Magnetic moments of Na3Mn2F7 (I4/mmm)

The starting structure is that of K3Zn2F7 (I4/mmm), with Zn replaced by Mn, and K replaced by Na.

VASP relaxed the atoms and the lattice in PBE+U, with PBE PAW potentials (F, Na_pv, Mn_pv), a 520 eV cutoff, Gaussian smearing of 0.05 eV, U = 3.9 eV on Mn d and 4×4×4 k-points along the computed cell's own vectors. r2SCAN was run once at that geometry, with no U, from the same starting spins. The spins are collinear and spin–orbit coupling is left out, so no moment has an orbital part. An atom's moment is the part within a sphere round it, so the atoms' moments needn't add up to the cell's. In a test, such moments on V to Ni lay typically 0.2 to 0.4 μB from measured ordered moments. In a test, a search of spin orders like the one below ended with antiparallel spins for three in four known antiferromagnets, and with parallel ones for seven in eight ferromagnets.

Computing times, on virtual CPUs of a shared server
Method | k-points | Work | Runs | Total CPU time
PBE+U (VASP) | 4×4×4 | 1 cell of 24 atoms, relaxed | 8 | 3.6 h
r2SCAN (VASP) | 4×4×4 | 1 cell of 24 atoms, fixed geometry | 1 | 1.9 h
A total includes any relaxation, mostly from another method's geometry, and further runs for band edges, spin states, other properties or references, whose cells and meshes can differ.

A machine-learned potential finds that the relaxed structure, once disturbed, distorts and gains about 85 meV per atom or more. The PBE+U formation energy is against the pure elements, each relaxed by the same method but with no U on Mn. It includes the fitted corrections of Wang et al. (2021) that the Materials Project uses: −0.462 eV for each F and −1.668 eV for each Mn. In a test on known compounds, such values lay typically 0.05 eV per atom from measured enthalpies, and over 0.18 in one case of ten. It doesn't show whether the crystal is stable against other compounds.

Property | Method and value
Net spin moment of the 24-atom cell | PBE+U gives 0.00 μB, r2SCAN gives 0.00 μB
Formation energy | PBE+U gives −2.890 eV/atom
Volume | PBE+U gives 14.87 Å³ per atom

In PBE+U the state given has antiparallel spins that cancel, and a gap at the computed k-points. Its spins started with sizes of 5 μB on Mn. The cell was doubled to hold this order. The crystal was first relaxed from a start with parallel spins, and two other patterns of signs were then tried at that geometry. The lower lay 23 meV per atom of Mn below the first state, so it was relaxed in its turn and is the one given. The first had parallel spins, with a net moment of 20.00 μB for this cell. An order that wasn't tried may lie lower. The relaxation kept the symmetry of the atoms and their starting spins. Any distortions of under 0.02 Å were then averaged out.

The crystal is tetragonal (I4/mmm). Its 24-atom cell in fractional coordinates:
a, b, c = 5.942, 5.942, 10.536 Å; α, β, γ = 73.62°, 90°, 90°
F 0 0 0
F 0.25 0.8518 0.7964
F 0.75 0.8518 0.7964
F 0.75 0.1482 0.2036
F 0.25 0.1482 0.2036
F 0.5 0.2931 0.4137
F 0.5 0.7069 0.5863
F 0.5 0.5 0
F 0.75 0.3518 0.7964
F 0.25 0.3518 0.7964
F 0.25 0.6482 0.2036
F 0.75 0.6482 0.2036
F 0 0.7931 0.4137
F 0 0.2069 0.5863
Na 0.5 0.1857 0.6286
Na 0.5 0.8143 0.3714
Na 0.5 0 0
Na 0 0.6857 0.6286
Na 0 0.3143 0.3714
Na 0 0.5 0
Mn 0.5 0.3953 0.2093
Mn 0.5 0.6047 0.7907
Mn 0 0.8953 0.2093
Mn 0 0.1047 0.7907

Spin moments in μB, in the same order of atoms:
PBE+U: 0.00 0.00 0.00 0.00 0.00 0.03 −0.03 0.00 0.00 0.00 0.00 0.00 −0.03 0.03 0.00 0.00 0.00 0.00 0.00 0.00 4.64 −4.64 −4.64 4.64
r2SCAN: 0.00 0.00 0.00 0.00 0.00 0.04 −0.04 0.00 0.00 0.00 0.00 0.00 −0.04 0.04 0.00 0.00 0.00 0.00 0.00 0.00 4.57 −4.57 −4.57 4.57